Relaxed structures: CdHgSeTe

In CdHgSeTe, every Hg atom was replaced by Be, Zn or Pb. Each began in the structure of CdHgSeTe, and the atoms and the lattice relaxed within its symmetry.

CdBeSeTe (P3m1), relaxed in PBE (VASP):
{"group": "P3m1", "cell": {"a": 4.166, "c": 6.942}, "sites": [["Be", "1a", 0, 0, 0.5161], ["Cd", "1c", "2/3", "1/3", 0.9966], ["Se", "1a", 0, 0, 0.8364], ["Te", "1c", "2/3", "1/3", 0.4026]]}

CdZnSeTe (P3m1), relaxed in PBE (VASP):
{"group": "P3m1", "cell": {"a": 4.372, "c": 7.169}, "sites": [["Cd", "1c", "2/3", "1/3", 0.9894], ["Se", "1a", 0, 0, 0.8606], ["Te", "1c", "2/3", "1/3", 0.3882], ["Zn", "1a", 0, 0, 0.5135]]}

CdPbSeTe (P3m1), held on the lattice of CdHgSeTe, relaxed in PBE (VASP):
{"group": "P3m1", "cell": {"a": 4.548, "c": 7.453}, "sites": [["Cd", "1c", "2/3", "1/3", 0.958], ["Pb", "1a", 0, 0, 0.5285], ["Se", "1a", 0, 0, 0.9296], ["Te", "1c", "2/3", "1/3", 0.3357]]}
